Relaxed structures: Y3GaO

In Y3GaO, one Ga atom in 6 was replaced by Al, Si or Cd. All runs used one cell of 30 atoms, in which the atoms and the lattice relaxed.

Y3GaO (Cmcm), relaxed in r2SCAN (VASP):
{"group": "Cmcm", "cell": {"a": 3.69, "b": 12.259, "c": 9.358}, "sites": [["Ga", "4c", 0, 0.2548, 0.75], ["O", "4a", 0, 0, 0], ["Y", "4c", 0, 0.0551, 0.25], ["Y", "8f", 0, 0.3727, 0.0529]]}

Al substituting for Ga in Y3GaO (Cmcm), 1 in 6, relaxed in r2SCAN (VASP):
{"group": "Amm2", "cell": {"a": 9.384, "b": 11.046, "c": 12.3}, "sites": [["Al", "2b", 0.5, 0, 0.5897], ["Ga", "2a", 0, 0, 0.079], ["Ga", "4d", 0, 0.1653, 0.5777], ["Ga", "4e", 0.5, 0.172, 0.0879], ["O", "4c", 0.2494, 0, 0.3318], ["O", "8f", 0.2494, 0.1662, 0.8342], ["Y", "2a", 0, 0, 0.3862], ["Y", "2b", 0.5, 0, 0.2772], ["Y", "4c", 0.1968, 0, 0.7072], ["Y", "4c", 0.3026, 0, 0.9621], ["Y", "4d", 0, 0.1669, 0.8889], ["Y", "4e", 0.5, 0.1669, 0.7818], ["Y", "8f", 0.1975, 0.1676, 0.2051], ["Y", "8f", 0.3, 0.1664, 0.459]]}

Al substituting for Ga in Y3GaO (Cmcm), 1 in 6, relaxed in PBEsol (VASP):
{"group": "Amm2", "cell": {"a": 9.354, "b": 10.815, "c": 12.108}, "sites": [["Al", "2b", 0.5, 0, 0.5894], ["Ga", "2a", 0, 0, 0.0791], ["Ga", "4d", 0, 0.1651, 0.578], ["Ga", "4e", 0.5, 0.1723, 0.0877], ["O", "4c", 0.2494, 0, 0.3317], ["O", "8f", 0.2494, 0.1662, 0.8341], ["Y", "2a", 0, 0, 0.3831], ["Y", "2b", 0.5, 0, 0.2799], ["Y", "4c", 0.1999, 0, 0.7066], ["Y", "4c", 0.2998, 0, 0.9631], ["Y", "4d", 0, 0.1668, 0.8858], ["Y", "4e", 0.5, 0.1671, 0.7849], ["Y", "8f", 0.2006, 0.1676, 0.2043], ["Y", "8f", 0.2968, 0.1664, 0.4599]]}

Si substituting for Ga in Y3GaO (Cmcm), 1 in 6, relaxed in r2SCAN (VASP):
{"group": "Amm2", "cell": {"a": 9.33, "b": 11.067, "c": 12.237}, "sites": [["Ga", "2a", 0, 0, 0.077], ["Ga", "4d", 0, 0.1712, 0.5798], ["Ga", "4e", 0.5, 0.1545, 0.0888], ["O", "4c", 0.2504, 0, 0.3358], ["O", "8f", 0.2508, 0.1673, 0.832], ["Si", "2b", 0.5, 0, 0.5879], ["Y", "2a", 0, 0, 0.3935], ["Y", "2b", 0.5, 0, 0.2847], ["Y", "4c", 0.1997, 0, 0.7017], ["Y", "4c", 0.3007, 0, 0.9557], ["Y", "4d", 0, 0.1655, 0.8859], ["Y", "4e", 0.5, 0.1685, 0.7737], ["Y", "8f", 0.1973, 0.1646, 0.2079], ["Y", "8f", 0.3043, 0.1689, 0.4636]]}

Si substituting for Ga in Y3GaO (Cmcm), 1 in 6, relaxed in PBEsol (VASP):
{"group": "Amm2", "cell": {"a": 9.288, "b": 10.852, "c": 12.048}, "sites": [["Ga", "2a", 0, 0, 0.0773], ["Ga", "4d", 0, 0.1711, 0.5799], ["Ga", "4e", 0.5, 0.1535, 0.0886], ["O", "4c", 0.2503, 0, 0.3361], ["O", "8f", 0.2507, 0.1673, 0.8319], ["Si", "2b", 0.5, 0, 0.5885], ["Y", "2a", 0, 0, 0.3908], ["Y", "2b", 0.5, 0, 0.2874], ["Y", "4c", 0.2028, 0, 0.7006], ["Y", "4c", 0.298, 0, 0.9563], ["Y", "4d", 0, 0.1661, 0.8832], ["Y", "4e", 0.5, 0.1686, 0.7759], ["Y", "8f", 0.2002, 0.1647, 0.2071], ["Y", "8f", 0.3026, 0.1687, 0.4647]]}

Cd substituting for Ga in Y3GaO (Cmcm), 1 in 6, relaxed in r2SCAN (VASP):
{"group": "Amm2", "cell": {"a": 9.422, "b": 11.05, "c": 12.316}, "sites": [["Cd", "2b", 0.5, 0, 0.5842], ["Ga", "2a", 0, 0, 0.0794], ["Ga", "4d", 0, 0.1637, 0.5775], ["Ga", "4e", 0.5, 0.1712, 0.0878], ["O", "4c", 0.2484, 0, 0.3318], ["O", "8f", 0.2491, 0.1661, 0.8345], ["Y", "2a", 0, 0, 0.3845], ["Y", "2b", 0.5, 0, 0.2781], ["Y", "4c", 0.1937, 0, 0.7097], ["Y", "4c", 0.3023, 0, 0.9629], ["Y", "4d", 0, 0.1675, 0.8902], ["Y", "4e", 0.5, 0.1672, 0.7828], ["Y", "8f", 0.1971, 0.168, 0.2045], ["Y", "8f", 0.2983, 0.1674, 0.458]]}

Cd substituting for Ga in Y3GaO (Cmcm), 1 in 6, relaxed in PBEsol (VASP):
{"group": "Amm2", "cell": {"a": 9.391, "b": 10.822, "c": 12.116}, "sites": [["Cd", "2b", 0.5, 0, 0.5838], ["Ga", "2a", 0, 0, 0.0798], ["Ga", "4d", 0, 0.1642, 0.5781], ["Ga", "4e", 0.5, 0.1706, 0.0873], ["O", "4c", 0.2486, 0, 0.3319], ["O", "8f", 0.2491, 0.1662, 0.8341], ["Y", "2a", 0, 0, 0.3815], ["Y", "2b", 0.5, 0, 0.2811], ["Y", "4c", 0.1973, 0, 0.7088], ["Y", "4c", 0.2991, 0, 0.964], ["Y", "4d", 0, 0.167, 0.8867], ["Y", "4e", 0.5, 0.1675, 0.7859], ["Y", "8f", 0.2007, 0.1678, 0.2037], ["Y", "8f", 0.295, 0.1674, 0.4593]]}
